Relaxed structures: EuPo

In EuPo, a fraction x of the Eu atoms was replaced by La. Every composition used one cell of 8 atoms with 4 of these sites, and the atoms and the lattice relaxed.

EuPo (Fm-3m), spin-polarized, relaxed in PBEsol:
{"group": "Fm-3m", "cell": {"a": 6.565}, "sites": [["Eu", "4a", 0, 0, 0], ["Po", "4b", 0, 0, 0.5]]}

EuPo (Fm-3m), spin-polarized, relaxed in r2SCAN:
{"group": "Fm-3m", "cell": {"a": 6.73}, "sites": [["Eu", "4a", 0, 0, 0], ["Po", "4b", 0, 0, 0.5]]}

EuPo (Fm-3m), spin-polarized, relaxed in HSE12:
{"group": "Fm-3m", "cell": {"a": 6.795}, "sites": [["Eu", "4a", 0, 0, 0], ["Po", "4b", 0, 0, 0.5]]}

EuPo (Fm-3m), spin-polarized, relaxed in HSE06:
{"group": "Fm-3m", "cell": {"a": 6.788}, "sites": [["Eu", "4a", 0, 0, 0], ["Po", "4b", 0, 0, 0.5]]}

LaEu3Po4 (Pm-3m), spin-polarized, relaxed in r2SCAN:
{"group": "Pm-3m", "cell": {"a": 6.689}, "sites": [["Eu", "3c", 0, 0.5, 0.5], ["La", "1a", 0, 0, 0], ["Po", "1b", 0.5, 0.5, 0.5], ["Po", "3d", 0, 0, 0.5]]}

LaEuPo2 (P4/mmm), spin-polarized, relaxed in r2SCAN:
{"group": "P4/mmm", "cell": {"a": 4.714, "c": 6.667}, "sites": [["Eu", "1d", 0.5, 0.5, 0.5], ["La", "1a", 0, 0, 0], ["Po", "1b", 0, 0, 0.5], ["Po", "1c", 0.5, 0.5, 0]]}

LaEuPo2 (P4/mmm), spin-polarized, relaxed in HSE12:
{"group": "P4/mmm", "cell": {"a": 4.709, "c": 6.672}, "sites": [["Eu", "1d", 0.5, 0.5, 0.5], ["La", "1a", 0, 0, 0], ["Po", "1b", 0, 0, 0.5], ["Po", "1c", 0.5, 0.5, 0]]}

LaEuPo2 (P4/mmm), spin-polarized, relaxed in HSE06:
{"group": "P4/mmm", "cell": {"a": 4.708, "c": 6.669}, "sites": [["Eu", "1d", 0.5, 0.5, 0.5], ["La", "1a", 0, 0, 0], ["Po", "1b", 0, 0, 0.5], ["Po", "1c", 0.5, 0.5, 0]]}

La3EuPo4 (Pm-3m), spin-polarized, relaxed in r2SCAN:
{"group": "Pm-3m", "cell": {"a": 6.657}, "sites": [["Eu", "1b", 0.5, 0.5, 0.5], ["La", "3d", 0, 0, 0.5], ["Po", "1a", 0, 0, 0], ["Po", "3c", 0, 0.5, 0.5]]}
